Relaxed structures from a DFT study of Re on Zn's site in ZnTe (F-43m)

They can include metastable forms and reference structures, such as a clean host or a free molecule. Learned potentials proposed many of the starting structures, and made any amorphous part.

A periodic cell (ReTe27Zn26, charge +3, atomic moments summing to 1.7 μB), relaxed in r2SCAN+rVV10:
54
Lattice="9.1221 0 -9.1221 0 9.1221 -9.1221 9.1221 9.1221 0" pbc="T T T"
Te 10.565 10.59 -16.808
Te 13.682 13.677 -16.703
Te 16.718 16.735 -16.718
Te 10.64 7.611 -13.663
Te 7.615 10.626 -13.652
Te 13.684 10.681 -13.681
Te 10.665 13.679 -13.682
Te 16.707 13.677 -13.682
Te 13.684 16.706 -13.682
Zn 6.1 6.101 -12.144
Zn 9.13 9.12 -12.123
Zn 12.142 12.154 -12.136
Te 13.684 13.677 -10.656
Te 10.634 4.588 -10.634
Te 7.602 7.598 -10.643
Te 13.662 7.608 -10.641
Te 4.593 10.626 -10.631
Te 10.642 10.639 -10.642
Te 16.788 10.608 -10.572
Te 7.612 13.655 -10.632
Te 10.652 16.735 -10.641
Zn 9.123 6.127 -9.121
Zn 6.121 9.12 -9.115
Zn 12.125 9.118 -9.128
Zn 9.122 12.129 -9.122
Re 9.113 18.171 -9.13
Zn 6.007 3.12 -9.006
Zn 3.109 6.023 -9.021
Te 7.61 4.587 -7.609
Te 4.582 7.611 -7.603
Te 10.642 7.598 -7.601
Te 7.602 10.638 -7.602
Te 13.649 10.623 -7.614
Te 10.629 13.653 -7.613
Zn 3.046 3.058 -6.072
Zn 6.066 6.082 -6.063
Zn 12.147 6.105 -6.096
Zn 9.113 9.116 -6.117
Zn 6.107 12.154 -6.102
Zn 6.009 0.113 -6.006
Zn 9.011 3.13 -5.998
Zn 0.096 6.025 -6.013
Zn 3.11 9.049 -6.012
Te 4.559 4.554 -4.562
Te 7.602 7.607 -4.577
Te 10.626 10.622 -4.593
Zn 3.115 0.113 -3.113
Zn 0.113 3.122 -3.115
Zn 9.033 6.026 -3.103
Zn 3.058 6.083 -3.057
Zn 6.019 9.052 -3.101
Zn 6.075 3.062 -3.048
Zn 3.121 3.125 -0.114
Zn 6.016 6.025 -0.092

A periodic cell (ReTe27Zn26, charge +1), relaxed in r2SCAN+rVV10:
54
Lattice="9.1221 0 -9.1221 0 9.1221 -9.1221 9.1221 9.1221 0" pbc="T T T"
Te 10.616 10.621 -16.762
Te 13.687 13.685 -16.726
Te 16.736 16.736 -16.739
Te 10.645 7.609 -13.683
Te 7.612 10.644 -13.685
Te 13.693 10.675 -13.694
Te 10.663 13.689 -13.695
Te 16.724 13.686 -13.688
Te 13.691 16.73 -13.693
Zn 6.099 6.106 -12.169
Zn 9.13 9.136 -12.159
Zn 12.159 12.172 -12.159
Te 10.648 4.575 -10.65
Te 7.609 7.607 -10.651
Te 4.579 10.652 -10.651
Te 7.609 13.681 -10.651
Te 13.691 13.69 -10.661
Te 13.68 7.61 -10.647
Te 10.645 10.647 -10.646
Te 16.753 10.625 -10.618
Te 10.651 16.733 -10.647
Zn 6.065 3.08 -9.089
Zn 3.08 6.075 -9.088
Zn 9.133 6.108 -9.131
Zn 6.104 9.143 -9.135
Zn 12.158 9.135 -9.127
Zn 9.131 12.172 -9.129
Re 9.13 18.206 -9.138
Te 7.611 4.58 -7.611
Te 4.583 7.617 -7.609
Te 10.648 7.606 -7.607
Te 13.681 10.645 -7.612
Te 7.611 10.651 -7.612
Te 10.649 13.681 -7.61
Zn 6.069 0.054 -6.069
Zn 3.053 3.061 -6.085
Zn 9.092 3.078 -6.066
Zn 0.044 6.072 -6.064
Zn 6.082 6.092 -6.08
Zn 12.172 6.106 -6.099
Zn 3.071 9.105 -6.063
Zn 9.135 9.142 -6.101
Zn 6.103 12.179 -6.101
Te 4.564 4.566 -4.566
Te 7.609 7.614 -4.581
Te 10.648 10.648 -4.575
Zn 3.077 0.055 -3.072
Zn 0.041 3.072 -3.063
Zn 6.09 3.063 -3.056
Zn 3.053 6.093 -3.053
Zn 9.095 6.072 -3.078
Zn 6.062 9.104 -3.071
Zn 3.065 3.072 -0.043
Zn 6.064 6.072 -0.046

A periodic cell (ReTe27Zn26, charge +1, atomic moments summing to 1.6 μB), relaxed in r2SCAN+rVV10:
54
Lattice="9.1221 0 -9.1221 0 9.1221 -9.1221 9.1221 9.1221 0" pbc="T T T"
Te 16.77 16.77 -16.776
Te 13.701 13.7 -16.73
Te 10.728 10.597 -16.647
Te 10.659 7.597 -13.657
Te 7.617 10.64 -13.677
Te 13.691 10.692 -13.691
Te 10.669 13.705 -13.687
Te 16.721 13.701 -13.695
Te 13.691 16.74 -13.692
Zn 6.088 6.107 -12.163
Zn 12.154 12.176 -12.15
Zn 9.132 9.13 -12.149
Te 4.579 10.649 -10.652
Te 16.661 10.571 -10.73
Te 7.614 13.688 -10.654
Te 13.682 13.696 -10.652
Te 10.635 4.547 -10.636
Te 7.606 7.603 -10.646
Te 13.676 7.598 -10.65
Te 10.644 10.645 -10.644
Te 10.603 16.775 -10.615
Re 9.134 0.13 -9.124
Zn 6.066 3.052 -9.115
Zn 3.044 6.1 -9.102
Zn 9.131 6.102 -9.13
Zn 6.098 9.138 -9.131
Zn 12.16 9.131 -9.13
Zn 9.129 12.175 -9.131
Te 7.624 4.541 -7.629
Te 4.585 7.6 -7.612
Te 10.647 7.603 -7.61
Te 13.679 10.642 -7.612
Te 7.607 10.652 -7.616
Te 10.641 13.687 -7.608
Zn 6.085 0.047 -6.08
Zn 3.048 3.064 -6.088
Zn 0.051 6.095 -6.064
Zn 6.086 6.055 -6.107
Zn 12.179 6.109 -6.101
Zn 9.123 9.134 -6.109
Zn 6.104 12.183 -6.104
Zn 9.098 3.084 -6.039
Zn 3.132 9.068 -6.001
Te 4.564 4.558 -4.567
Te 7.598 7.591 -4.608
Te 10.641 10.643 -4.589
Zn 3.054 0.049 -3.059
Zn 0.043 3.076 -3.088
Zn 6.095 3.064 -3.056
Zn 9.092 6.093 -3.076
Zn 6.008 9.064 -3.14
Zn 3.05 6.062 -3.03
Zn 3.079 3.066 -0.026
Zn 6.092 6.096 -0.035

A periodic cell (ReTe27Zn26, charge -1), relaxed in r2SCAN+rVV10:
54
Lattice="9.1221 0 -9.1221 0 9.1221 -9.1221 9.1221 9.1221 0" pbc="T T T"
Zn 12.18 12.138 -18.199
Te 16.823 16.834 -16.854
Te 13.69 13.706 -16.718
Te 10.798 10.603 -16.538
Zn 18.194 15.261 -15.251
Zn 9.149 12.148 -15.16
Zn 15.196 12.184 -15.202
Zn 12.167 15.212 -15.188
Zn 15.241 18.21 -15.248
Te 10.631 7.556 -13.656
Te 7.592 10.621 -13.675
Te 13.673 10.679 -13.672
Te 10.64 13.708 -13.658
Te 16.717 13.689 -13.687
Te 13.68 16.744 -13.675
Zn 9.122 9.118 -12.154
Zn 18.173 12.102 -12.158
Zn 15.19 15.205 -12.164
Zn 6.079 12.148 -12.144
Zn 12.149 12.187 -12.148
Zn 12.101 18.193 -12.109
Te 13.65 7.566 -10.657
Te 16.649 10.496 -10.706
Te 10.61 4.478 -10.624
Te 7.602 7.582 -10.627
Te 4.548 10.616 -10.636
Te 10.633 10.641 -10.635
Te 7.583 13.688 -10.643
Te 13.669 13.694 -10.629
Te 10.489 16.828 -10.526
Zn 15.199 12.102 -9.18
Zn 12.098 15.259 -9.159
Zn 9.116 6.042 -9.113
Zn 15.232 6.144 -9.093
Zn 6.074 9.118 -9.107
Zn 12.157 9.111 -9.126
Zn 9.11 12.188 -9.118
Re 9.182 0.266 -9.044
Te 7.607 4.477 -7.619
Te 4.571 7.555 -7.598
Te 10.625 7.582 -7.604
Te 7.595 10.64 -7.598
Te 13.671 10.624 -7.604
Te 10.633 13.688 -7.596
Zn 6.098 6.018 -6.104
Zn 9.103 9.112 -6.072
Zn 12.141 12.15 -6.088
Zn 3.141 9.026 -5.966
Te 4.549 4.526 -4.559
Te 7.572 7.564 -4.578
Te 10.63 10.619 -4.558
Zn 5.999 9.087 -3.109
Zn 3.006 6.018 -3.011
Zn 9.133 6.137 -2.998

A periodic cell (ReTe27Zn26, charge -1, atomic moments summing to 1.5 μB), relaxed in r2SCAN+rVV10:
54
Lattice="9.1221 0 -9.1221 0 9.1221 -9.1221 9.1221 9.1221 0" pbc="T T T"
Zn 12.162 12.183 -18.213
Te 16.801 16.701 -16.794
Te 10.666 10.661 -16.692
Te 13.689 13.696 -16.712
Zn 15.266 18.201 -15.258
Zn 12.162 9.136 -15.2
Zn 9.149 12.186 -15.199
Zn 15.196 12.172 -15.193
Zn 12.179 15.227 -15.19
Te 10.641 7.588 -13.688
Te 7.608 10.636 -13.701
Te 13.682 10.641 -13.684
Te 10.659 13.697 -13.678
Te 16.709 13.699 -13.687
Te 13.683 16.768 -13.682
Zn 6.067 6.104 -12.17
Zn 12.162 6.088 -12.156
Zn 9.127 9.128 -12.174
Zn 15.205 9.135 -12.164
Zn 6.072 12.137 -12.167
Zn 12.173 12.172 -12.17
Zn 18.219 12.187 -12.164
Zn 9.133 15.196 -12.146
Zn 12.102 18.201 -12.105
Te 16.701 10.657 -10.674
Te 7.589 13.653 -10.655
Te 10.642 4.559 -10.642
Te 7.601 7.604 -10.641
Te 13.693 7.589 -10.642
Te 4.537 10.633 -10.634
Te 10.646 10.639 -10.646
Te 13.676 13.695 -10.649
Te 10.561 16.703 -10.572
Re 9.121 0.061 -9.12
Zn 9.123 6.083 -9.121
Zn 6.067 9.127 -9.115
Zn 12.178 9.127 -9.126
Zn 9.123 12.17 -9.121
Zn 15.208 12.181 -9.15
Zn 6.104 15.201 -9.109
Zn 12.139 15.202 -9.132
Te 7.602 4.559 -7.602
Te 4.551 7.587 -7.602
Te 10.643 7.604 -7.602
Te 7.597 10.639 -7.598
Te 13.708 10.632 -7.611
Te 10.655 13.65 -7.588
Zn 6.085 6.088 -6.084
Zn 9.118 9.127 -6.068
Zn 12.176 12.135 -6.072
Zn 9.114 15.198 -6.096
Te 4.562 4.551 -4.561
Te 7.602 7.588 -4.554
Te 10.633 10.635 -4.541

A periodic cell (ReTe27Zn26, charge -3), relaxed in r2SCAN+rVV10:
54
Lattice="9.1221 0 -9.1221 0 9.1221 -9.1221 9.1221 9.1221 0" pbc="T T T"
Zn 12.138 12.108 -18.147
Zn 15.297 15.26 -18.136
Te 16.893 16.888 -16.889
Te 13.694 13.692 -16.717
Te 10.732 10.586 -16.598
Zn 18.148 15.267 -15.292
Zn 15.279 18.168 -15.275
Zn 9.19 12.119 -15.2
Zn 15.182 12.183 -15.179
Zn 12.184 15.183 -15.18
Te 10.63 7.536 -13.673
Te 7.597 10.626 -13.682
Te 13.689 10.665 -13.669
Te 10.649 13.695 -13.665
Te 16.709 13.709 -13.699
Te 13.675 16.762 -13.679
Zn 9.133 9.105 -12.175
Zn 18.145 12.116 -12.159
Zn 12.182 12.185 -12.176
Zn 15.18 15.195 -12.178
Zn 12.1 6.027 -12.096
Zn 6.081 12.149 -12.136
Zn 9.223 15.253 -12.063
Zn 12.07 18.156 -12.072
Te 16.609 10.584 -10.75
Te 10.603 4.447 -10.612
Te 13.677 7.531 -10.62
Te 7.6 7.577 -10.626
Te 4.537 10.621 -10.627
Te 10.646 10.636 -10.642
Te 7.595 13.689 -10.638
Te 13.66 13.711 -10.642
Te 10.447 16.888 -10.459
Zn 15.196 12.114 -9.211
Zn 12.056 15.268 -9.216
Re 9.106 0.376 -9.113
Zn 9.111 6.017 -9.109
Zn 6.046 9.102 -9.094
Zn 12.182 9.104 -9.125
Zn 9.118 12.189 -9.111
Te 7.607 4.451 -7.622
Te 4.546 7.537 -7.598
Te 10.629 7.572 -7.599
Te 7.591 10.629 -7.589
Te 13.689 10.628 -7.601
Te 10.644 13.688 -7.59
Zn 6.123 6.034 -6.124
Zn 12.152 12.149 -6.079
Zn 3.086 9.086 -6.014
Zn 9.103 9.101 -6.045
Te 4.554 4.551 -4.549
Te 7.609 7.529 -4.548
Te 10.631 10.624 -4.542
Zn 6.028 9.064 -3.08

A periodic cell (ReTe27Zn26, charge -3, atomic moments summing to 1.4 μB), relaxed in r2SCAN+rVV10:
54
Lattice="9.1221 0 -9.1221 0 9.1221 -9.1221 9.1221 9.1221 0" pbc="T T T"
Zn 12.163 12.109 -18.175
Zn 15.288 15.278 -18.127
Te 16.85 16.896 -16.86
Te 13.694 13.693 -16.725
Te 10.737 10.617 -16.619
Zn 18.131 15.288 -15.294
Zn 15.256 18.144 -15.254
Zn 9.187 12.108 -15.19
Zn 15.183 12.19 -15.18
Zn 12.184 15.181 -15.183
Te 10.632 7.56 -13.69
Te 7.585 10.623 -13.688
Te 13.684 10.648 -13.68
Te 10.645 13.695 -13.669
Te 16.725 13.705 -13.698
Te 13.684 16.722 -13.682
Zn 9.133 9.123 -12.183
Zn 18.164 12.098 -12.176
Zn 12.188 12.192 -12.179
Zn 15.189 15.189 -12.175
Zn 12.124 6.057 -12.122
Zn 6.101 12.16 -12.136
Zn 9.233 15.275 -12.082
Zn 12.109 18.144 -12.112
Te 4.548 10.624 -10.654
Te 16.648 10.584 -10.73
Te 10.625 4.47 -10.64
Te 7.606 7.586 -10.636
Te 13.69 7.557 -10.632
Te 10.648 10.645 -10.644
Te 7.601 13.716 -10.64
Te 13.67 13.706 -10.633
Te 10.499 16.895 -10.524
Zn 15.204 12.1 -9.208
Zn 12.066 15.291 -9.237
Re 9.137 0.316 -9.108
Zn 9.123 6.026 -9.121
Zn 6.057 9.124 -9.11
Zn 12.19 9.119 -9.125
Zn 9.125 12.211 -9.118
Te 7.608 4.471 -7.615
Te 4.55 7.56 -7.612
Te 10.64 7.577 -7.604
Te 7.599 10.645 -7.597
Te 13.696 10.627 -7.591
Te 10.646 13.718 -7.597
Zn 6.119 6.057 -6.122
Zn 9.117 9.119 -6.056
Zn 12.15 12.161 -6.1
Zn 3.079 9.102 -6.04
Te 4.562 4.552 -4.559
Te 7.61 7.558 -4.555
Te 10.657 10.626 -4.555
Zn 6.048 9.099 -3.074

A periodic cell (ReTe27Zn26, charge -2, atomic moments summing to 0.7 μB), relaxed in r2SCAN+rVV10:
54
Lattice="9.1221 0 -9.1221 0 9.1221 -9.1221 9.1221 9.1221 0" pbc="T T T"
Zn 12.161 12.137 -18.177
Zn 15.269 15.246 -18.177
Te 16.877 16.822 -16.881
Te 13.693 13.698 -16.713
Te 10.755 10.617 -16.587
Zn 18.173 15.243 -15.268
Zn 15.28 18.16 -15.279
Zn 9.165 12.14 -15.187
Zn 15.184 12.178 -15.184
Zn 12.18 15.2 -15.18
Te 10.631 7.546 -13.676
Te 7.596 10.617 -13.693
Te 13.681 10.644 -13.677
Te 10.651 13.692 -13.668
Te 16.715 13.692 -13.688
Te 13.679 16.76 -13.678
Zn 9.131 9.116 -12.175
Zn 18.172 12.123 -12.155
Zn 12.175 12.175 -12.171
Zn 15.183 15.202 -12.174
Zn 12.133 6.039 -12.128
Zn 6.085 12.133 -12.147
Zn 9.184 15.238 -12.098
Zn 12.078 18.161 -12.08
Te 16.651 10.561 -10.721
Te 10.621 4.488 -10.625
Te 7.601 7.588 -10.635
Te 13.681 7.552 -10.639
Te 4.537 10.618 -10.634
Te 10.645 10.635 -10.643
Te 7.592 13.674 -10.647
Te 13.669 13.694 -10.641
Te 10.474 16.82 -10.491
Zn 15.208 12.117 -9.198
Zn 12.084 15.246 -9.185
Re 9.157 0.295 -9.087
Zn 9.118 6.044 -9.117
Zn 6.058 9.114 -9.104
Zn 12.179 9.11 -9.128
Zn 9.116 12.182 -9.117
Te 7.606 4.486 -7.619
Te 4.552 7.548 -7.6
Te 10.636 7.582 -7.601
Te 7.592 10.633 -7.591
Te 13.699 10.618 -7.605
Te 10.646 13.672 -7.592
Zn 6.102 6.036 -6.105
Zn 9.107 9.109 -6.056
Zn 12.154 12.131 -6.087
Zn 3.089 9.068 -6.015
Te 4.555 4.526 -4.556
Te 7.596 7.545 -4.557
Te 10.636 10.618 -4.543
Zn 6.038 9.085 -3.082

A periodic cell (ReTe27Zn26, charge -2, atomic moments summing to 2.1 μB), relaxed in r2SCAN+rVV10:
54
Lattice="9.1221 0 -9.1221 0 9.1221 -9.1221 9.1221 9.1221 0" pbc="T T T"
Zn 12.141 12.14 -18.178
Zn 15.227 15.224 -18.179
Te 10.641 10.627 -16.702
Te 13.677 13.682 -16.716
Te 16.75 16.736 -16.748
Zn 12.144 9.153 -15.201
Zn 9.163 12.137 -15.199
Zn 15.183 12.182 -15.181
Zn 12.169 15.194 -15.186
Zn 18.181 15.223 -15.225
Zn 15.226 18.176 -15.224
Te 10.628 7.583 -13.686
Te 7.585 10.627 -13.687
Te 13.679 10.639 -13.678
Te 10.642 13.68 -13.678
Te 16.715 13.681 -13.675
Te 13.681 16.715 -13.679
Zn 9.117 9.122 -12.171
Zn 12.172 12.176 -12.169
Zn 15.191 15.197 -12.163
Zn 12.143 6.088 -12.14
Zn 15.204 9.153 -12.141
Zn 18.181 12.136 -12.142
Zn 6.083 12.152 -12.141
Zn 9.167 15.218 -12.128
Zn 12.132 18.175 -12.133
Te 10.635 4.528 -10.637
Te 7.597 7.59 -10.631
Te 13.686 7.584 -10.629
Te 4.534 10.629 -10.639
Te 10.64 10.639 -10.639
Te 16.71 10.618 -10.64
Te 7.592 13.686 -10.635
Te 13.68 13.68 -10.641
Te 10.603 16.732 -10.61
Zn 15.208 12.134 -9.168
Zn 12.127 15.22 -9.17
Re 9.12 0.021 -9.113
Zn 9.116 6.049 -9.111
Zn 6.055 9.124 -9.111
Zn 12.175 9.121 -9.112
Zn 9.114 12.181 -9.111
Te 7.59 4.526 -7.591
Te 4.539 7.583 -7.597
Te 10.634 7.588 -7.594
Te 7.59 10.638 -7.589
Te 13.689 10.629 -7.588
Te 10.635 13.686 -7.594
Zn 6.086 6.086 -6.085
Zn 9.114 9.122 -6.052
Zn 12.148 12.154 -6.083
Te 4.554 4.551 -4.553
Te 7.595 7.584 -4.54
Te 10.641 10.631 -4.539

A periodic cell (ReTe27Zn26, atomic moments summing to 2.4 μB), relaxed in r2SCAN+rVV10:
54
Lattice="9.1221 0 -9.1221 0 9.1221 -9.1221 9.1221 9.1221 0" pbc="T T T"
Te 16.801 16.662 -16.771
Te 10.673 10.692 -16.683
Te 13.694 13.702 -16.721
Zn 6.147 9.105 -15.253
Zn 12.175 9.138 -15.198
Te 10.653 7.604 -13.688
Te 7.619 10.642 -13.705
Te 13.687 10.658 -13.693
Te 10.675 13.708 -13.685
Te 16.702 13.708 -13.697
Te 13.689 16.772 -13.692
Zn 6.077 6.123 -12.171
Zn 9.135 9.138 -12.173
Zn 12.175 12.173 -12.168
Zn 12.115 18.23 -12.125
Te 10.654 4.582 -10.651
Te 13.709 7.606 -10.652
Te 10.653 10.645 -10.651
Te 16.707 10.703 -10.717
Te 7.596 13.647 -10.663
Te 13.684 13.705 -10.662
Te 7.607 7.617 -10.649
Te 4.549 10.637 -10.644
Te 10.58 16.668 -10.609
Re 9.118 0.061 -9.137
Zn 6.081 3.086 -9.13
Zn 12.183 3.083 -9.133
Zn 3.039 6.07 -9.11
Zn 9.136 6.111 -9.132
Zn 6.077 9.133 -9.123
Zn 12.185 9.139 -9.136
Zn 9.127 12.163 -9.126
Zn 6.099 15.191 -9.145
Te 7.612 4.581 -7.617
Te 4.555 7.601 -7.606
Te 10.655 7.619 -7.612
Te 7.601 10.641 -7.605
Te 13.716 10.638 -7.616
Te 10.661 13.646 -7.595
Zn 3.068 3.022 -6.072
Zn 9.117 3.109 -6.055
Zn 0.045 6.053 -6.063
Zn 6.082 6.095 -6.09
Zn 12.184 6.12 -6.087
Zn 9.124 9.133 -6.085
Zn 6.084 12.173 -6.09
Te 4.566 4.56 -4.567
Te 7.601 7.601 -4.57
Te 10.64 10.64 -4.559
Zn 6.071 3.023 -3.063
Zn 0.031 3.115 -3.089
Zn 9.093 6.053 -3.069
Zn 6.085 9.141 -3.066
Zn 3.062 6.104 -3.047

A periodic cell (ReTe27Zn26, charge +2, atomic moments summing to 0.9 μB), relaxed in r2SCAN+rVV10:
54
Lattice="9.1221 0 -9.1221 0 9.1221 -9.1221 9.1221 9.1221 0" pbc="T T T"
Te 10.592 10.604 -16.78
Te 13.674 13.672 -16.716
Te 16.707 16.725 -16.734
Te 10.643 7.607 -13.669
Te 7.614 10.63 -13.662
Te 13.682 10.666 -13.683
Te 10.666 13.677 -13.68
Te 16.703 13.677 -13.684
Te 13.683 16.712 -13.683
Zn 6.09 6.097 -12.146
Zn 9.128 9.121 -12.134
Zn 12.156 12.156 -12.14
Te 10.639 4.583 -10.639
Te 7.6 7.598 -10.642
Te 13.675 7.606 -10.642
Te 4.577 10.638 -10.638
Te 10.644 10.638 -10.64
Te 16.769 10.613 -10.594
Te 7.609 13.667 -10.637
Te 13.689 13.675 -10.647
Te 10.664 16.73 -10.629
Zn 6.052 3.086 -9.053
Zn 3.088 6.044 -9.057
Zn 9.122 6.114 -9.12
Zn 6.1 9.124 -9.12
Zn 12.146 9.124 -9.122
Zn 9.122 12.143 -9.122
Re 9.117 18.181 -9.125
Te 7.605 4.581 -7.603
Te 4.57 7.605 -7.6
Te 10.644 7.599 -7.602
Te 7.599 10.638 -7.604
Te 13.666 10.636 -7.606
Te 10.632 13.665 -7.608
Zn 3.038 3.057 -6.069
Zn 6.069 6.085 -6.067
Zn 12.156 6.098 -6.095
Zn 9.115 9.119 -6.106
Zn 6.091 12.156 -6.1
Zn 6.037 0.077 -6.032
Zn 9.04 3.11 -6.02
Zn 0.072 6.041 -6.026
Zn 3.075 9.081 -6.043
Te 4.56 4.556 -4.562
Te 7.601 7.605 -4.571
Te 10.628 10.628 -4.581
Zn 3.089 0.078 -3.087
Zn 0.086 3.108 -3.096
Zn 6.084 3.059 -3.05
Zn 9.058 6.043 -3.088
Zn 3.057 6.085 -3.051
Zn 6.049 9.083 -3.076
Zn 3.071 3.085 -0.067
Zn 6.035 6.042 -0.058

A periodic cell (ReTe27Zn26, charge +2, atomic moments summing to 2.5 μB), relaxed in r2SCAN+rVV10:
54
Lattice="9.1221 0 -9.1221 0 9.1221 -9.1221 9.1221 9.1221 0" pbc="T T T"
Te 10.697 10.572 -16.662
Te 13.688 13.687 -16.712
Te 16.729 16.751 -16.74
Te 10.649 7.595 -13.653
Te 7.617 10.633 -13.655
Te 13.685 10.687 -13.679
Te 10.661 13.691 -13.673
Te 16.714 13.685 -13.687
Te 13.684 16.717 -13.682
Zn 6.094 6.097 -12.149
Zn 9.133 9.119 -12.131
Zn 12.147 12.165 -12.139
Te 13.653 7.592 -10.652
Te 16.669 10.554 -10.698
Te 10.627 4.546 -10.628
Te 7.604 7.595 -10.64
Te 4.585 10.632 -10.627
Te 10.64 10.644 -10.639
Te 7.603 13.68 -10.641
Te 13.68 13.685 -10.648
Te 10.627 16.75 -10.636
Re 9.125 0.054 -9.12
Zn 6.037 3.077 -9.063
Zn 3.081 6.07 -9.056
Zn 9.123 6.104 -9.12
Zn 6.11 9.119 -9.112
Zn 12.136 9.116 -9.133
Zn 9.119 12.157 -9.125
Te 7.617 4.546 -7.614
Te 4.587 7.598 -7.595
Te 10.64 7.595 -7.603
Te 7.603 10.644 -7.604
Te 13.656 10.629 -7.617
Te 10.634 13.675 -7.609
Zn 3.045 3.06 -6.079
Zn 6.08 6.054 -6.084
Zn 12.154 6.099 -6.092
Zn 9.109 9.114 -6.109
Zn 6.1 12.165 -6.098
Zn 6.034 0.096 -6.027
Zn 9.07 3.092 -6.017
Zn 0.063 6.069 -6.038
Zn 3.139 9.05 -5.979
Te 4.56 4.55 -4.562
Te 7.591 7.59 -4.592
Te 10.626 10.629 -4.591
Zn 3.091 0.096 -3.09
Zn 0.059 3.081 -3.092
Zn 9.063 6.067 -3.083
Zn 5.987 9.045 -3.137
Zn 6.078 3.06 -3.041
Zn 3.041 6.054 -3.039
Zn 3.094 3.085 -0.052
Zn 6.04 6.067 -0.06

A periodic cell (ReTe27Zn26, charge -1, atomic moments summing to 1.6 μB), relaxed in r2SCAN+rVV10:
54
Lattice="9.1221 0 -9.1221 0 9.1221 -9.1221 9.1221 9.1221 0" pbc="T T T"
Zn 15.08 15.102 -18.177
Te 10.513 10.527 -16.844
Te 16.678 16.698 -16.809
Te 13.609 13.567 -16.679
Zn 9.113 6.16 -15.223
Zn 12.182 9.315 -15.177
Zn 15.105 12.067 -15.107
Te 16.665 13.752 -13.762
Te 10.656 7.644 -13.713
Te 7.599 10.657 -13.704
Te 10.695 13.57 -13.749
Te 13.636 16.768 -13.725
Te 13.83 10.46 -13.537
Zn 12.266 12.067 -12.256
Zn 9.198 15.107 -12.28
Zn 9.146 3.239 -12.231
Zn 12.199 6.16 -12.175
Zn 9.136 9.145 -12.179
Zn 15.169 15.249 -12.192
Te 16.586 10.953 -10.794
Te 10.663 4.647 -10.65
Te 7.571 7.637 -10.669
Te 10.65 10.661 -10.658
Te 7.593 13.687 -10.655
Te 13.605 13.752 -10.691
Te 10.558 16.712 -10.681
Te 13.711 7.597 -10.61
Te 4.537 10.655 -10.644
Re 17.953 9.148 -9.418
Zn 12.056 3.01 -9.12
Zn 6.024 3.228 -9.101
Zn 3.017 6.166 -9.127
Zn 9.105 6.151 -9.139
Zn 6.063 9.147 -9.105
Zn 12.185 9.151 -9.14
Zn 9.118 12.177 -9.127
Te 7.595 4.647 -7.58
Te 4.529 7.649 -7.585
Te 10.641 7.64 -7.606
Te 7.588 10.662 -7.594
Te 13.687 10.699 -7.63
Te 10.628 13.718 -7.615
Zn 9.123 3.017 -6.177
Zn 6.083 0.043 -6.117
Zn 3.029 3.081 -6.097
Zn 12.137 6.068 -6.109
Zn 9.106 9.149 -6.061
Zn 6.064 6.16 -6.046
Te 4.552 4.58 -4.569
Te 10.612 10.704 -4.564
Te 7.642 7.59 -4.537
Zn 2.999 0.05 -3.043
Zn 6.072 3.062 -3.048
Zn 7.18 8.206 -1.959

A periodic cell (ReTe27Zn26, charge -2, atomic moments summing to 2.4 μB), relaxed in r2SCAN+rVV10:
54
Lattice="9.1221 0 -9.1221 0 9.1221 -9.1221 9.1221 9.1221 0" pbc="T T T"
Te 16.855 16.851 -16.855
Te 10.717 10.632 -16.732
Te 13.748 13.762 -16.71
Zn 9.171 12.084 -15.221
Zn 15.216 18.106 -15.209
Zn 12.267 15.269 -15.13
Te 10.653 7.579 -13.694
Te 7.594 10.607 -13.704
Te 13.712 10.632 -13.712
Te 10.679 13.626 -13.747
Te 16.702 13.768 -13.747
Te 13.613 16.856 -13.606
Zn 15.135 15.273 -12.254
Zn 9.113 9.109 -12.172
Zn 6.051 12.103 -12.156
Zn 12.186 12.16 -12.183
Zn 9.118 15.069 -12.192
Te 10.789 16.422 -10.798
Te 10.655 4.504 -10.655
Te 13.696 7.582 -10.65
Te 4.527 10.583 -10.676
Te 10.658 10.617 -10.655
Te 16.732 10.637 -10.718
Te 13.747 13.626 -10.674
Te 7.603 7.562 -10.648
Te 7.568 13.613 -10.649
Zn 15.223 12.085 -9.163
Zn 9.143 6.048 -9.131
Zn 6.051 9.102 -9.142
Zn 12.175 9.108 -9.107
Zn 9.124 12.14 -9.124
Zn 3.156 12.182 -9.057
Zn 12.187 15.072 -9.122
Zn 6.182 15.268 -9.098
Te 7.622 4.492 -7.62
Te 4.553 7.535 -7.622
Te 10.652 7.565 -7.592
Te 7.596 10.596 -7.605
Te 13.705 10.605 -7.591
Te 10.647 13.615 -7.572
Zn 9.101 15.269 -6.177
Zn 6.114 6.052 -6.114
Zn 3.061 9.112 -6.09
Zn 9.137 9.104 -6.051
Zn 12.166 12.113 -6.052
Zn 6.103 12.185 -6.102
Te 4.575 4.539 -4.571
Te 7.618 7.537 -4.555
Te 10.656 10.606 -4.542
Zn 9.054 12.197 -3.152
Zn 6.093 9.113 -3.058
Zn 3.04 6.059 -3.033
Zn 1.909 0.954 -1.933
Re 0.291 0.006 -0.295
